Relaxed structures: Y6AlSb2

Films of Y6AlSb2 with (10-10) faces were cut to different thicknesses. Each has the bulk's composition, and bare surfaces. Indices refer to the conventional cell of the ordered crystal (P-62m). The in-plane lattice was held at the bulk's, and all atoms relaxed.

Y6AlSb2 (P-62m), relaxed in PBEsol:
{"group": "P-62m", "cell": {"a": 8.164, "c": 4.248}, "sites": [["Al", "1a", 0, 0, 0], ["Sb", "2d", "1/3", "2/3", 0.5], ["Y", "3f", 0, 0.4029, 0], ["Y", "3g", 0, 0.746, 0.5]]}

The (10-10) surface of Y6AlSb2 (P-62m), 7.1 Å film, relaxed in r2SCAN:
9
Lattice="8.2385 0 0 0 4.3658 0 0 0 18.6938" pbc="T T F"
Y 2.121 0 6.756
Sb 8.22 2.183 7.123
Y 5.178 2.183 7.398
Al 4.414 0 9.347
Y 7.589 0 9.347
Y 2.27 2.183 9.347
Y 5.178 2.183 11.296
Sb 8.22 2.183 11.571
Y 2.121 0 11.938

The (10-10) surface of Y6AlSb2 (P-62m), 7.1 Å film, relaxed in PBEsol:
9
Lattice="8.1642 0 0 0 4.2473 0 0 0 18.6938" pbc="T T F"
Y 2.123 0 6.754
Sb 8.147 2.124 7.142
Y 5.136 2.124 7.394
Al 4.359 0 9.347
Y 7.497 0 9.347
Y 2.235 2.124 9.347
Y 5.136 2.124 11.3
Sb 8.147 2.124 11.552
Y 2.123 0 11.939

The (10-10) surface of Y6AlSb2 (P-62m), 14.1 Å film, relaxed in r2SCAN:
18
Lattice="8.2385 0 0 0 4.3658 0 0 0 25.7584" pbc="T T F"
Y 1.962 0 6.796
Y 5.062 2.183 7.252
Sb 8.09 2.183 7.288
Al 4.283 0 9.182
Y 2.226 2.183 9.363
Y 7.54 0 9.477
Y 5.22 2.183 11.022
Sb 0.113 2.183 11.756
Y 2.577 0 12.196
Y 6.696 0 13.562
Sb 4.232 2.183 14.002
Y 1.101 2.183 14.736
Y 3.421 0 16.281
Y 6.345 2.183 16.396
Al 0.164 0 16.577
Y 0.943 2.183 18.507
Sb 3.97 2.183 18.47
Y 6.081 0 18.963

The (10-10) surface of Y6AlSb2 (P-62m), 14.1 Å film, relaxed in PBEsol:
18
Lattice="8.1642 0 0 0 4.2473 0 0 0 25.7584" pbc="T T F"
Y 1.988 0 6.826
Y 5.04 2.124 7.264
Sb 8.037 2.124 7.326
Al 4.246 0 9.169
Y 2.196 2.124 9.403
Y 7.458 0 9.492
Y 5.163 2.124 11.031
Sb 0.095 2.124 11.77
Y 2.516 0 12.229
Y 6.598 0 13.529
Sb 4.177 2.124 13.988
Y 1.081 2.124 14.727
Y 3.376 0 16.266
Y 6.278 2.124 16.355
Al 0.164 0 16.589
Sb 3.955 2.124 18.432
Y 0.958 2.124 18.495
Y 6.07 0 18.933

The (10-10) surface of Y6AlSb2 (P-62m), 21.2 Å film, relaxed in r2SCAN:
27
Lattice="8.2385 0 0 0 4.3658 0 0 0 32.8229" pbc="T T F"
Y 1.926 0 6.764
Y 5.017 2.183 7.213
Sb 8.052 2.183 7.249
Al 4.226 0 9.136
Y 2.169 2.183 9.342
Y 7.473 0 9.43
Y 5.161 2.183 10.993
Sb 0.038 2.183 11.71
Y 2.559 0 12.144
Y 6.668 0 13.558
Sb 4.236 2.183 14.014
Y 1.165 2.183 14.603
Al 0.098 0 16.411
Y 3.391 0 16.411
Y 6.232 2.183 16.411
Y 1.165 2.183 18.22
Sb 4.236 2.183 18.809
Y 6.668 0 19.265
Y 2.559 0 20.679
Sb 0.038 2.183 21.113
Y 5.161 2.183 21.83
Y 7.473 0 23.393
Y 2.169 2.183 23.48
Al 4.226 0 23.687
Y 5.017 2.183 25.61
Sb 8.052 2.183 25.574
Y 1.926 0 26.059

The (10-10) surface of Y6AlSb2 (P-62m), 21.2 Å film, relaxed in PBEsol:
27
Lattice="8.1642 0 0 0 4.2473 0 0 0 32.8229" pbc="T T F"
Y 1.946 0 6.824
Y 4.992 2.124 7.26
Sb 7.995 2.124 7.323
Al 4.19 0 9.16
Y 2.138 2.124 9.416
Y 7.395 0 9.48
Y 5.105 2.124 11.033
Sb 0.026 2.124 11.757
Y 2.5 0 12.221
Y 6.584 0 13.555
Sb 4.198 2.124 14.033
Y 1.155 2.124 14.628
Al 0.093 0 16.411
Y 3.414 0 16.411
Y 6.181 2.124 16.411
Y 1.155 2.124 18.194
Sb 4.198 2.124 18.79
Y 6.584 0 19.268
Y 2.5 0 20.602
Sb 0.026 2.124 21.066
Y 5.105 2.124 21.79
Y 7.395 0 23.343
Y 2.138 2.124 23.407
Al 4.19 0 23.663
Sb 7.995 2.124 25.5
Y 4.992 2.124 25.563
Y 1.946 0 25.999
